Relaxed structures: WMoO6

In WMoO6, one Mo atom in 4 was replaced by V, Nb or Ta. All runs used one cell of 32 atoms, in which the atoms and the lattice relaxed.

V substituting for Mo in WMoO6 (P4mm), 1 in 4, spin-polarized, relaxed in PBE (VASP):
{"group": "I4mm", "cell": {"a": 10.62, "c": 8.153}, "sites": [["Mo", "2a", 0, 0, 0.215], ["Mo", "4b", 0, 0.5, 0.207], ["O", "2a", 0, 0, 0.0067], ["O", "2a", 0, 0, 0.5085], ["O", "4b", 0, 0.5, 0.497], ["O", "8c", 0.1233, 0.1233, 0.7499], ["O", "8c", 0.1256, 0.1256, 0.2545], ["O", "8c", 0.2477, 0.2477, 0.0025], ["O", "16e", 0.1241, 0.3756, 0.7478], ["V", "2a", 0, 0, 0.7063], ["W", "8c", 0.2465, 0.2465, 0.7865]]}
